Relaxed structures: PdAg

One point defect at a time was put into PdAg: Pd vacancy; Ag-on-Pd antisite; Ag vacancy. The perfect cell has 32 atoms. Its lattice was held, and the atoms relaxed.

PdAg (R-3m), relaxed in r2SCAN:
{"group": "R-3m", "cell": {"a": 2.824, "c": 13.851}, "sites": [["Ag", "3b", 0, 0, 0.5], ["Pd", "3a", 0, 0, 0]]}

PdAg (R-3m), relaxed in PBEsol:
{"group": "R-3m", "cell": {"a": 2.792, "c": 13.752}, "sites": [["Ag", "3b", 0, 0, 0.5], ["Pd", "3a", 0, 0, 0]]}

A neutral Pd vacancy in PdAg (R-3m), 32-atom cell, relaxed in r2SCAN:
{"group": "R-3m", "cell": {"a": 11.297, "c": 13.851}, "sites": [["Ag", "3b", 0, 0, 0.5], ["Ag", "9d", 0, 0.5, 0.5], ["Ag", "18g", 0, 0.2502, 0.5], ["Ag", "18h", 0.0825, 0.1649, 0.1636], ["Pd", "9e", 0, 0.5, 0], ["Pd", "18f", 0, 0.2496, 0], ["Pd", "18h", 0.0833, 0.1665, 0.6678]]}

A neutral Pd vacancy in PdAg (R-3m), 32-atom cell, relaxed in PBEsol:
{"group": "R-3m", "cell": {"a": 11.169, "c": 13.752}, "sites": [["Ag", "3b", 0, 0, 0.5], ["Ag", "9d", 0, 0.5, 0.5], ["Ag", "18g", 0, 0.2502, 0.5], ["Ag", "18h", 0.0825, 0.165, 0.1637], ["Pd", "9e", 0, 0.5, 0], ["Pd", "18f", 0, 0.2497, 0], ["Pd", "18h", 0.0833, 0.1666, 0.6678]]}

A neutral Ag-on-Pd antisite in PdAg (R-3m), 32-atom cell, relaxed in r2SCAN:
{"group": "R-3m", "cell": {"a": 11.297, "c": 13.851}, "sites": [["Ag", "3a", 0, 0, 0], ["Ag", "3b", 0, 0, 0.5], ["Ag", "9d", 0, 0.5, 0.5], ["Ag", "18g", 0, 0.2497, 0.5], ["Ag", "18h", 0.0838, 0.1675, 0.1676], ["Pd", "9e", 0, 0.5, 0], ["Pd", "18f", 0, 0.2513, 0], ["Pd", "18h", 0.0833, 0.1666, 0.6666]]}

A neutral Ag-on-Pd antisite in PdAg (R-3m), 32-atom cell, relaxed in PBEsol:
{"group": "R-3m", "cell": {"a": 11.169, "c": 13.752}, "sites": [["Ag", "3a", 0, 0, 0], ["Ag", "3b", 0, 0, 0.5], ["Ag", "9d", 0, 0.5, 0.5], ["Ag", "18g", 0, 0.2497, 0.5], ["Ag", "18h", 0.0837, 0.1674, 0.1674], ["Pd", "9e", 0, 0.5, 0], ["Pd", "18f", 0, 0.2515, 0], ["Pd", "18h", 0.0833, 0.1666, 0.6666]]}

A neutral Ag vacancy in PdAg (R-3m), 32-atom cell, relaxed in r2SCAN:
{"group": "R-3m", "cell": {"a": 11.297, "c": 13.851}, "sites": [["Ag", "9d", 0, 0.5, 0.5], ["Ag", "18g", 0, 0.2443, 0.5], ["Ag", "18h", 0.084, 0.168, 0.1664], ["Pd", "3a", 0, 0, 0], ["Pd", "9e", 0, 0.5, 0], ["Pd", "18f", 0, 0.2513, 0], ["Pd", "18h", 0.082, 0.164, 0.6662]]}

A neutral Ag vacancy in PdAg (R-3m), 32-atom cell, relaxed in PBEsol:
{"group": "R-3m", "cell": {"a": 11.169, "c": 13.752}, "sites": [["Ag", "9d", 0, 0.5, 0.5], ["Ag", "18g", 0, 0.2446, 0.5], ["Ag", "18h", 0.084, 0.1679, 0.1664], ["Pd", "3a", 0, 0, 0], ["Pd", "9e", 0, 0.5, 0], ["Pd", "18f", 0, 0.2512, 0], ["Pd", "18h", 0.0821, 0.1641, 0.6661]]}
